Relaxed structures: Ga6P5As

In Ga6P5As, one P atom in 15 (site 1 of 2) was replaced by C, N or Ge. All runs used one cell of 36 atoms, in which the atoms and the lattice relaxed.

Ga6P5As (P31m), relaxed in r2SCAN+D3(BJ):
{"group": "P31m", "cell": {"a": 6.668, "c": 6.345}, "sites": [["As", "1a", 0, 0, 0.1267], ["Ga", "1a", 0, 0, 0.5105], ["Ga", "2b", "1/3", "2/3", 0.4983], ["Ga", "3c", 0, 0.3421, 0.9975], ["P", "2b", "1/3", "2/3", 0.1261], ["P", "3c", 0, 0.3359, 0.6259]]}

Ga6P5As (P31m), relaxed in HISS:
{"group": "P31m", "cell": {"a": 6.67, "c": 6.349}, "sites": [["As", "1a", 0, 0, 0.8734], ["Ga", "1a", 0, 0, 0.4895], ["Ga", "2b", "1/3", "2/3", 0.5016], ["Ga", "3c", 0, 0.342, 0.0024], ["P", "2b", "1/3", "2/3", 0.8741], ["P", "3c", 0, 0.3358, 0.3742]]}

C substituting for P (site 1 of 2) in Ga6P5As (P31m), 1 in 15, relaxed in r2SCAN:
36
Lattice="-3.3152 5.7421 6.3221 -3.3229 -5.745 6.3207 6.6368 0.0052 6.3207" pbc="T T T"
P -1.11 -1.878 2.37
P 2.181 0.023 2.37
C -1.117 1.935 2.37
Ga -0.148 0.257 2.989
As -0.01 0.017 5.461
Ga -1.136 -1.95 6.337
Ga 2.257 0.009 6.337
Ga -1.132 1.96 6.357
P 2.199 -3.809 8.677
P -1.158 -1.946 8.695
P -4.403 -0.043 8.69
P 2.264 0.03 8.695
P -1.114 1.929 8.7
P 2.238 3.791 8.69
Ga -3.468 -2.164 9.382
Ga 0.004 -0.007 9.412
Ga 3.608 1.921 9.382
Ga 0.003 -3.831 9.509
Ga 3.316 -1.918 9.509
Ga -3.327 1.917 9.488
Ga 0.003 3.84 9.488
P -3.336 -1.943 11.786
As 0.004 -0.007 11.84
P -3.324 1.91 11.842
P 3.351 1.918 11.786
P 0.008 3.834 11.842
P 0.051 -3.831 11.886
P 3.292 -1.96 11.886
Ga -1.154 -1.975 12.653
Ga -4.368 -0.02 12.654
Ga 2.287 0.012 12.653
Ga -1.135 1.966 12.65
Ga 2.201 3.772 12.654
Ga 2.178 -3.772 12.988
Ga -0.003 0.005 15.746
As -0.028 0.048 18.196

C substituting for P (site 1 of 2) in Ga6P5As (P31m), 1 in 15, relaxed in PBEsol:
36
Lattice="-3.3071 5.7281 6.3028 -3.3149 -5.7311 6.3014 6.6208 0.0052 6.3014" pbc="T T T"
P -1.105 -1.87 2.365
P 2.172 0.022 2.365
C -1.115 1.931 2.364
Ga -0.15 0.26 2.974
As -0.009 0.016 5.44
Ga -1.134 -1.946 6.319
Ga 2.252 0.01 6.319
Ga -1.129 1.956 6.34
P 2.193 -3.799 8.648
P -1.159 -1.941 8.672
P -4.388 -0.045 8.666
P 2.26 0.033 8.672
P -1.112 1.926 8.677
P 2.233 3.778 8.666
Ga -3.461 -2.161 9.352
Ga 0.004 -0.008 9.381
Ga 3.602 1.917 9.352
Ga 0.002 -3.822 9.48
Ga 3.309 -1.913 9.48
Ga -3.32 1.913 9.46
Ga 0.003 3.832 9.46
P -3.328 -1.939 11.745
P 3.343 1.913 11.745
P 0.056 -3.822 11.85
P 3.282 -1.959 11.85
As 0.005 -0.009 11.805
P -3.318 1.904 11.807
P 0.01 3.826 11.807
Ga -1.154 -1.974 12.615
Ga -4.356 -0.023 12.616
Ga 2.286 0.012 12.615
Ga -1.133 1.963 12.609
Ga 2.198 3.761 12.616
Ga 2.171 -3.761 12.952
Ga -0.003 0.005 15.693
As -0.03 0.052 18.139

C substituting for P (site 1 of 2) in Ga6P5As (P31m), 1 in 15, relaxed in r2SCAN+D3(BJ):
36
Lattice="-3.299 5.714 6.2949 -3.3099 -5.7181 6.2929 6.607 0.0074 6.2929" pbc="T T T"
P -1.105 -1.868 2.36
P 2.17 0.023 2.36
C -1.112 1.926 2.36
Ga -0.147 0.255 2.976
As -0.009 0.016 5.435
Ga -1.132 -1.94 6.31
Ga 2.246 0.01 6.31
Ga -1.126 1.95 6.33
P 2.188 -3.789 8.638
P -1.155 -1.935 8.658
P -4.382 -0.043 8.653
P 2.253 0.032 8.658
P -1.109 1.921 8.662
P 2.228 3.773 8.653
Ga -3.453 -2.154 9.341
Ga 3.592 1.913 9.341
Ga 0.004 -0.007 9.371
Ga -3.312 1.908 9.447
Ga 0.003 3.822 9.447
Ga 0.001 -3.813 9.468
Ga 3.301 -1.908 9.468
P -3.322 -1.934 11.732
P 3.335 1.91 11.732
P 0.052 -3.812 11.834
P 3.276 -1.951 11.834
As 0.004 -0.007 11.788
P -3.31 1.9 11.79
P 0.009 3.816 11.79
Ga -1.15 -1.965 12.599
Ga -4.349 -0.021 12.6
Ga 2.277 0.013 12.599
Ga -1.13 1.957 12.595
Ga 2.192 3.756 12.6
Ga 2.166 -3.751 12.931
Ga -0.003 0.006 15.678
As -0.029 0.049 18.115

N substituting for P (site 1 of 2) in Ga6P5As (P31m), 1 in 15, relaxed in r2SCAN:
36
Lattice="-3.3175 5.746 6.311 -3.3168 -5.7455 6.3108 6.6342 -0.0003 6.3108" pbc="T T T"
P -1.124 -1.875 2.359
P 2.186 0.035 2.359
N -1.117 1.935 2.371
Ga -0.134 0.231 2.991
As -0.017 0.029 5.45
Ga -1.127 -1.957 6.313
Ga 2.258 -0.003 6.313
Ga -1.133 1.962 6.353
P 2.201 -3.812 8.663
P -1.151 -1.964 8.673
P -4.417 -0.044 8.669
P 2.276 0.015 8.673
P -1.115 1.931 8.679
P 2.247 3.803 8.669
Ga -3.449 -2.134 9.369
Ga -0.001 0.002 9.403
Ga 3.572 1.92 9.369
Ga 0.024 -3.831 9.51
Ga 3.306 -1.936 9.51
Ga -3.318 1.92 9.476
Ga -0.004 3.833 9.476
P -3.337 -1.952 11.762
As 0.002 -0.003 11.818
P -3.319 1.913 11.818
P 3.359 1.914 11.762
P 0.003 3.83 11.818
P 0.052 -3.832 11.899
P 3.292 -1.961 11.899
Ga -1.15 -1.969 12.619
Ga -4.358 -0.016 12.619
Ga 2.28 0.011 12.619
Ga -1.135 1.965 12.623
Ga 2.193 3.766 12.619
Ga 2.185 -3.785 12.949
Ga -0.013 0.023 15.736
As -0.023 0.041 18.198

N substituting for P (site 1 of 2) in Ga6P5As (P31m), 1 in 15, relaxed in PBEsol:
36
Lattice="-3.3103 5.7337 6.2925 -3.31 -5.7334 6.2924 6.6203 -0.0001 6.2924" pbc="T T T"
P -1.121 -1.87 2.353
P 2.18 0.036 2.353
N -1.116 1.933 2.365
Ga -0.135 0.234 2.976
As -0.016 0.028 5.431
Ga -1.124 -1.954 6.295
Ga 2.254 -0.003 6.295
Ga -1.131 1.959 6.336
P 2.196 -3.803 8.635
P -4.406 -0.044 8.645
P 2.241 3.793 8.645
P -1.15 -1.96 8.65
P 2.272 0.017 8.65
P -1.113 1.927 8.658
Ga -3.443 -2.13 9.339
Ga 3.567 1.917 9.339
Ga -0.001 0.001 9.373
Ga -3.312 1.917 9.449
Ga -0.004 3.827 9.449
Ga 0.024 -3.823 9.484
Ga 3.299 -1.932 9.484
P -3.33 -1.949 11.724
P 3.353 1.909 11.724
As 0.003 -0.005 11.785
P -3.313 1.907 11.784
P 0.004 3.823 11.784
P 0.055 -3.824 11.865
P 3.285 -1.96 11.865
Ga -1.15 -1.968 12.582
Ga -4.346 -0.019 12.582
Ga 2.279 0.012 12.582
Ga -1.133 1.962 12.584
Ga 2.19 3.755 12.582
Ga 2.18 -3.776 12.916
Ga -0.014 0.024 15.686
As -0.024 0.042 18.146

N substituting for P (site 1 of 2) in Ga6P5As (P31m), 1 in 15, relaxed in r2SCAN+D3(BJ):
36
Lattice="-3.3022 5.7196 6.2834 -3.3016 -5.7191 6.2832 6.6037 -0.0003 6.2832" pbc="T T T"
P -1.118 -1.866 2.349
P 2.175 0.035 2.349
N -1.112 1.927 2.36
Ga -0.133 0.23 2.976
As -0.016 0.028 5.424
Ga -1.121 -1.948 6.286
Ga 2.247 -0.003 6.286
Ga -1.128 1.953 6.325
P 2.191 -3.795 8.624
P -1.146 -1.954 8.636
P -4.396 -0.044 8.632
P 2.266 0.016 8.636
P -1.109 1.922 8.642
P 2.236 3.785 8.632
Ga -3.433 -2.124 9.328
Ga 3.556 1.911 9.328
Ga -0.001 0.001 9.362
Ga -3.303 1.911 9.434
Ga -0.004 3.816 9.434
Ga 0.024 -3.814 9.47
Ga 3.291 -1.928 9.47
P -3.322 -1.943 11.708
P 3.343 1.905 11.708
P 0.053 -3.814 11.847
P 3.277 -1.953 11.847
As 0.002 -0.004 11.766
P -3.304 1.904 11.766
P 0.003 3.813 11.766
Ga -1.145 -1.96 12.565
Ga -4.338 -0.017 12.564
Ga 2.27 0.012 12.565
Ga -1.129 1.956 12.568
Ga 2.183 3.748 12.564
Ga 2.175 -3.768 12.894
Ga -0.013 0.023 15.668
As -0.024 0.041 18.118

N substituting for P (site 1 of 2) in Ga6P5As (P31m), 1 in 15, relaxed in HISS:
36
Lattice="-3.3019 5.719 6.2851 -3.3015 -5.7185 6.2849 6.6031 -0.0001 6.2849" pbc="T T T"
P -1.118 -1.865 2.35
P 2.174 0.036 2.35
N -1.112 1.926 2.36
Ga -0.136 0.235 2.976
As -0.017 0.03 5.426
Ga -1.12 -1.947 6.287
Ga 2.246 -0.003 6.287
Ga -1.128 1.953 6.327
P 2.191 -3.795 8.628
P -1.147 -1.955 8.638
P -4.396 -0.046 8.634
P 2.266 0.016 8.638
P -1.109 1.921 8.645
P 2.238 3.784 8.634
Ga -3.435 -2.129 9.327
Ga 3.561 1.911 9.327
Ga -0.001 0.001 9.364
Ga -3.303 1.911 9.436
Ga -0.003 3.816 9.436
Ga 0.024 -3.813 9.472
Ga 3.29 -1.927 9.472
P -3.322 -1.944 11.712
P 3.344 1.905 11.712
As 0.002 -0.003 11.768
P -3.303 1.904 11.77
P 0.003 3.813 11.77
P 0.052 -3.814 11.852
P 3.277 -1.952 11.852
Ga -1.145 -1.958 12.567
Ga -4.338 -0.016 12.567
Ga 2.268 0.012 12.567
Ga -1.129 1.955 12.572
Ga 2.183 3.749 12.567
Ga 2.175 -3.768 12.901
Ga -0.013 0.023 15.672
As -0.024 0.042 18.124

N substituting for P (site 1 of 2) in Ga6P5As (P31m), 1 in 15, relaxed in HSE06:
36
Lattice="-3.3249 5.7589 6.3247 -3.3244 -5.7584 6.3244 6.6491 -0.0002 6.3244" pbc="T T T"
P -1.126 -1.878 2.365
P 2.189 0.036 2.365
N -1.12 1.939 2.375
Ga -0.137 0.237 2.993
As -0.017 0.03 5.46
Ga -1.129 -1.961 6.327
Ga 2.263 -0.002 6.327
Ga -1.136 1.967 6.368
P 2.206 -3.821 8.682
P -1.155 -1.968 8.693
P -4.426 -0.046 8.689
P 2.282 0.016 8.693
P -1.117 1.935 8.7
P 2.253 3.81 8.689
Ga -3.459 -2.143 9.386
Ga -0.001 0.001 9.422
Ga 3.586 1.924 9.386
Ga 0.024 -3.84 9.53
Ga 3.314 -1.94 9.53
Ga -3.326 1.924 9.496
Ga -0.003 3.843 9.496
P -3.345 -1.957 11.785
As 0.002 -0.004 11.844
P -3.327 1.917 11.844
P 3.367 1.918 11.785
P 0.003 3.84 11.844
P 0.053 -3.84 11.926
P 3.299 -1.966 11.926
Ga -1.153 -1.974 12.646
Ga -4.368 -0.017 12.646
Ga 2.286 0.012 12.646
Ga -1.137 1.97 12.65
Ga 2.199 3.774 12.646
Ga 2.19 -3.794 12.983
Ga -0.013 0.023 15.768
As -0.024 0.042 18.238

Ge substituting for P (site 1 of 2) in Ga6P5As (P31m), 1 in 15, relaxed in r2SCAN:
36
Lattice="-3.3532 5.808 6.3921 -3.363 -5.8126 6.3912 6.7154 0.0062 6.3912" pbc="T T T"
P -1.121 -1.961 2.392
P 2.259 -0.009 2.392
Ge -1.128 1.953 2.383
Ga 0.012 -0.021 3.145
As 0.008 -0.014 5.593
Ga -1.163 -1.987 6.415
Ga 2.302 0.014 6.415
Ga -1.149 1.99 6.402
P 2.227 -3.858 8.783
P -1.129 -1.937 8.784
P -4.451 0 8.787
P 2.243 0.009 8.784
P -1.127 1.952 8.782
P 2.226 3.854 8.787
Ga 0.002 -0.004 9.519
Ga -0.017 -3.871 9.579
Ga -3.345 -1.928 9.621
Ga 3.361 -1.921 9.579
Ga -3.358 1.931 9.598
Ga 3.343 1.933 9.621
Ga 0.007 3.874 9.598
P -0.011 -3.872 11.948
P 3.359 -1.926 11.948
P -3.35 -1.925 11.995
As 0.001 -0.002 11.975
P -3.359 1.936 11.98
P 3.342 1.939 11.995
P 0.003 3.877 11.98
Ga 2.2 -3.811 12.768
Ga -1.146 -1.993 12.809
Ga -4.429 -0.001 12.808
Ga 2.3 -0.004 12.809
Ga -1.147 1.987 12.801
Ga 2.215 3.835 12.808
Ga 0.007 -0.012 15.898
As 0 0 18.342

Ge substituting for P (site 1 of 2) in Ga6P5As (P31m), 1 in 15, relaxed in PBEsol:
36
Lattice="-3.3468 5.7968 6.3731 -3.3538 -5.7998 6.3721 6.6996 0.0046 6.3721" pbc="T T T"
P -1.117 -1.957 2.387
P 2.253 -0.011 2.387
Ge -1.125 1.949 2.375
Ga 0.013 -0.023 3.132
As 0.008 -0.014 5.577
Ga -1.161 -1.985 6.396
Ga 2.299 0.013 6.396
Ga -1.148 1.988 6.382
P 2.223 -3.85 8.759
P -1.129 -1.934 8.758
P -4.439 -0.001 8.763
P 2.239 0.01 8.758
P -1.125 1.948 8.756
P 2.22 3.844 8.763
Ga -0.017 -3.864 9.548
Ga 3.355 -1.917 9.548
Ga 0.002 -0.004 9.486
Ga -3.338 -1.921 9.595
Ga -3.351 1.927 9.569
Ga 3.333 1.93 9.595
Ga 0.006 3.866 9.569
P -0.011 -3.863 11.91
P 3.351 -1.922 11.91
As 0.001 -0.002 11.94
P -3.351 1.933 11.944
P 0.002 3.869 11.944
P -3.342 -1.918 11.96
P 3.332 1.935 11.96
Ga 2.194 -3.801 12.725
Ga -1.143 -1.991 12.772
Ga -4.417 0.001 12.771
Ga 2.296 -0.006 12.772
Ga -1.146 1.986 12.764
Ga 2.208 3.826 12.771
Ga 0.007 -0.013 15.845
As 0 0.001 18.287

Ge substituting for P (site 1 of 2) in Ga6P5As (P31m), 1 in 15, relaxed in r2SCAN+D3(BJ):
36
Lattice="-3.3371 5.78 6.3639 -3.3485 -5.7851 6.3625 6.6843 0.0073 6.3625" pbc="T T T"
P -1.117 -1.951 2.381
P 2.248 -0.009 2.381
Ge -1.122 1.944 2.372
Ga 0.013 -0.022 3.131
As 0.008 -0.013 5.568
Ga -1.159 -1.977 6.386
Ga 2.291 0.015 6.386
Ga -1.144 1.982 6.373
P 2.216 -3.839 8.743
P -1.125 -1.928 8.744
P -4.43 -0.002 8.749
P 2.232 0.01 8.744
P -1.122 1.943 8.743
P 2.216 3.836 8.749
Ga -0.017 -3.852 9.535
Ga 3.345 -1.911 9.535
Ga 0.002 -0.003 9.476
Ga -3.329 -1.92 9.579
Ga -3.343 1.921 9.556
Ga 3.328 1.923 9.579
Ga 0.007 3.855 9.556
P -0.012 -3.853 11.893
P -3.335 -1.915 11.941
P 3.343 -1.916 11.893
As 0.001 -0.002 11.921
P -3.343 1.927 11.926
P 3.326 1.931 11.941
P 0.003 3.859 11.926
Ga 2.189 -3.791 12.71
Ga -1.142 1.978 12.745
Ga -1.141 -1.984 12.752
Ga -4.409 0 12.751
Ga 2.289 -0.003 12.752
Ga 2.205 3.818 12.751
Ga 0.007 -0.012 15.826
As 0 0.001 18.26
